Computed properties of WZr3Si2Ge2 (Pm)

This crystal was derived from WTi3Si2Ge2 (Pm; itself made from TiSi by substitution) by replacing Ti by Zr.

Structure relaxed by r2SCAN in the program VASP. Relaxed separately: PBEsol (GPAW) and the machine-learned potential SevenNet-0.

Computing times, on virtual CPUs of a shared Intel Xeon server
Method | k-points | One run
r2SCAN (VASP) | 7×11×4 | not given
r2SCAN (GPAW) | 7×11×4 | 4.7 min on 8 CPUs
PBEsol (GPAW) | 7×11×4 | 2.9 min on 6 CPUs
rSCAN (GPAW) | 7×11×4 | 8.5 min on 6 CPUs
SevenNet-0 | n/a | under 1 s on 1 CPU
One run is the wall time to compute the 8-atom cell from scratch, at fixed geometry with those k-points, plus any analysis of its bands, orbitals and charges, which differs between methods.

An atom moved by 1.0 Å as the cell relaxed, so its bonds may not be those that it was built with. The cell's proportions changed by 61% as it relaxed. The density of states is a broadened average over interpolated bands, and can be 20% or more from the value at the Fermi level itself.

The crystal is monoclinic (Pm). Its primitive cell in POSCAR format:
WZr3Si2Ge2
1.0
5.1656 0 -0.8854
0 3.7596 0
-1.4821 0 7.3519
Si Zr Ge W
2 3 2 1
Direct
0.5323 0 0.7226
0.855 0.5 0.2842
0.9832 0 0.5666
0.4065 0.5 0.4396
0.9806 0 0.0739
0.5251 0 0.2001
0.8833 0.5 0.7943
0.4279 0.5 0.9187

Property | r2SCAN | PBEsol | SevenNet-0
Formation energy (eV/atom) | −0.550 | −0.612 | −0.622
Volume per atom (Å³) | 17.23 | 16.89 | 17.43
Bulk modulus (GPa) | n/a | n/a | 155
Density of states at E_F (states/eV per atom) | 0.48 | 0.54 | n/a

It has no band gap in r2SCAN, and the states at the Fermi level are mainly Zr d and W d.

At 0 K, SevenNet-0 finds it unstable, with imaginary vibration in a supercell of 32 atoms (down to 28i cm⁻¹).